Relaxed structures: Si

In pure Si, every Si atom was replaced by C, Ge or Sn. Each began in the structure of Si, and the atoms and the lattice relaxed within its symmetry.

Ge (I4/mmm), relaxed in LDA (GPAW):
{"group": "I4/mmm", "cell": {"a": 6.887, "c": 3.985}, "sites": [["Ge", "8h", 0.1788, 0.1788, 0]]}

Sn (I4/mmm), relaxed in LDA (GPAW):
{"group": "I4/mmm", "cell": {"a": 7.887, "c": 4.568}, "sites": [["Sn", "8h", 0.1786, 0.1786, 0]]}
